Relaxed structures: YPtAg

In YPtAg, every Pt atom was replaced by Ni, Cu or Au. Each began in the structure of YPtAg, and the atoms and the lattice relaxed within its symmetry.

YPtAg (Cmcm), relaxed in optB88-vdW (VASP):
{"group": "Cmcm", "cell": {"a": 4.594, "b": 9.51, "c": 5.653}, "sites": [["Ag", "4a", 0, 0, 0], ["Pt", "4c", 0, 0.3795, 0.25], ["Y", "4c", 0, 0.307, 0.75]]}

YPtAg (Cmcm), relaxed in vdW-DF3-opt2 (Quantum ESPRESSO):
{"group": "Cmcm", "cell": {"a": 4.558, "b": 9.47, "c": 5.607}, "sites": [["Ag", "4a", 0, 0, 0], ["Pt", "4c", 0, 0.3817, 0.25], ["Y", "4c", 0, 0.3062, 0.75]]}

YPtAg (Cmcm), relaxed in r2SCAN+rVV10 (our DFT code):
{"group": "Cmcm", "cell": {"a": 4.517, "b": 9.57, "c": 5.581}, "sites": [["Ag", "4a", 0, 0, 0], ["Pt", "4c", 0, 0.3853, 0.25], ["Y", "4c", 0, 0.3037, 0.75]]}

YPtAg (Cmcm), relaxed in HSE06 (our DFT code):
{"group": "Cmcm", "cell": {"a": 4.585, "b": 9.588, "c": 5.606}, "sites": [["Ag", "4a", 0, 0, 0], ["Pt", "4c", 0, 0.3846, 0.25], ["Y", "4c", 0, 0.3038, 0.75]]}

YPtAg (Cmcm), relaxed in vdW-DF-cx (SIESTA):
{"group": "Cmcm", "cell": {"a": 4.551, "b": 9.394, "c": 5.584}, "sites": [["Ag", "4a", 0, 0, 0], ["Pt", "4c", 0, 0.3823, 0.25], ["Y", "4c", 0, 0.3061, 0.75]]}

YNiAg (Cmcm), relaxed in PBEsol (our DFT code):
{"group": "Cmcm", "cell": {"a": 4.181, "b": 9.449, "c": 5.519}, "sites": [["Ag", "4a", 0, 0, 0], ["Ni", "4c", 0, 0.4002, 0.25], ["Y", "4c", 0, 0.3007, 0.75]]}

YNiAg (Cmcm), relaxed in r2SCAN+rVV10 (our DFT code):
{"group": "Cmcm", "cell": {"a": 4.151, "b": 9.498, "c": 5.629}, "sites": [["Ag", "4a", 0, 0, 0], ["Ni", "4c", 0, 0.4011, 0.25], ["Y", "4c", 0, 0.2993, 0.75]]}

YNiAg (Cmcm), relaxed in HSE06 (our DFT code):
{"group": "Cmcm", "cell": {"a": 4.236, "b": 9.446, "c": 5.698}, "sites": [["Ag", "4a", 0, 0, 0], ["Ni", "4c", 0, 0.3973, 0.25], ["Y", "4c", 0, 0.301, 0.75]]}

YCuAg (Cmcm), relaxed in PBEsol (our DFT code):
{"group": "Cmcm", "cell": {"a": 4.253, "b": 9.638, "c": 5.569}, "sites": [["Ag", "4a", 0, 0, 0], ["Cu", "4c", 0, 0.4019, 0.25], ["Y", "4c", 0, 0.3007, 0.75]]}

YCuAg (Cmcm), relaxed in r2SCAN+rVV10 (our DFT code):
{"group": "Cmcm", "cell": {"a": 4.271, "b": 9.716, "c": 5.596}, "sites": [["Ag", "4a", 0, 0, 0], ["Cu", "4c", 0, 0.4018, 0.25], ["Y", "4c", 0, 0.3013, 0.75]]}

YCuAg (Cmcm), relaxed in HSE06 (our DFT code):
{"group": "Cmcm", "cell": {"a": 4.383, "b": 9.685, "c": 5.696}, "sites": [["Ag", "4a", 0, 0, 0], ["Cu", "4c", 0, 0.4002, 0.25], ["Y", "4c", 0, 0.3018, 0.75]]}

YAuAg (Cmcm), relaxed in PBEsol (our DFT code):
{"group": "Cmcm", "cell": {"a": 4.541, "b": 9.62, "c": 5.714}, "sites": [["Ag", "4a", 0, 0, 0], ["Au", "4c", 0, 0.389, 0.25], ["Y", "4c", 0, 0.302, 0.75]]}

YAuAg (Cmcm), relaxed in optB88-vdW (VASP):
{"group": "Cmcm", "cell": {"a": 4.653, "b": 9.526, "c": 5.858}, "sites": [["Ag", "4a", 0, 0, 0], ["Au", "4c", 0, 0.3794, 0.25], ["Y", "4c", 0, 0.3071, 0.75]]}

YAuAg (Cmcm), relaxed in vdW-DF3-opt2 (Quantum ESPRESSO):
{"group": "Cmcm", "cell": {"a": 4.611, "b": 9.517, "c": 5.804}, "sites": [["Ag", "4a", 0, 0, 0], ["Au", "4c", 0, 0.3823, 0.25], ["Y", "4c", 0, 0.3057, 0.75]]}

YAuAg (Cmcm), relaxed in r2SCAN+rVV10 (our DFT code):
{"group": "Cmcm", "cell": {"a": 4.554, "b": 9.698, "c": 5.746}, "sites": [["Ag", "4a", 0, 0, 0], ["Au", "4c", 0, 0.3878, 0.25], ["Y", "4c", 0, 0.3026, 0.75]]}

YAuAg (Cmcm), relaxed in HSE06 (our DFT code):
{"group": "Cmcm", "cell": {"a": 4.641, "b": 9.698, "c": 5.796}, "sites": [["Ag", "4a", 0, 0, 0], ["Au", "4c", 0, 0.3885, 0.25], ["Y", "4c", 0, 0.3014, 0.75]]}

YAuAg (Cmcm), relaxed in vdW-DF-cx (SIESTA):
{"group": "Cmcm", "cell": {"a": 4.575, "b": 9.556, "c": 5.742}, "sites": [["Ag", "4a", 0, 0, 0], ["Au", "4c", 0, 0.3865, 0.25], ["Y", "4c", 0, 0.3032, 0.75]]}

YNiAg (Cmcm), held on the lattice of YPtAg, relaxed in r2SCAN (our DFT code):
{"group": "Cmcm", "cell": {"a": 4.533, "b": 9.628, "c": 5.609}, "sites": [["Ag", "4a", 0, 0, 0], ["Ni", "4c", 0, 0.3997, 0.25], ["Y", "4c", 0, 0.3023, 0.75]]}

YNiAg (Cmcm), held on the lattice of YPtAg, relaxed in PBEsol (our DFT code):
{"group": "Cmcm", "cell": {"a": 4.498, "b": 9.516, "c": 5.546}, "sites": [["Ag", "4a", 0, 0, 0], ["Ni", "4c", 0, 0.3999, 0.25], ["Y", "4c", 0, 0.3031, 0.75]]}

YNiAg (Cmcm), held on the lattice of YPtAg, relaxed in r2SCAN+rVV10 (our DFT code):
{"group": "Cmcm", "cell": {"a": 4.517, "b": 9.57, "c": 5.581}, "sites": [["Ag", "4a", 0, 0, 0], ["Ni", "4c", 0, 0.3999, 0.25], ["Y", "4c", 0, 0.3023, 0.75]]}

YNiAg (Cmcm), held on the lattice of YPtAg, relaxed in HSE06 (our DFT code):
{"group": "Cmcm", "cell": {"a": 4.585, "b": 9.586, "c": 5.607}, "sites": [["Ag", "4a", 0, 0, 0], ["Ni", "4c", 0, 0.3938, 0.25], ["Y", "4c", 0, 0.305, 0.75]]}
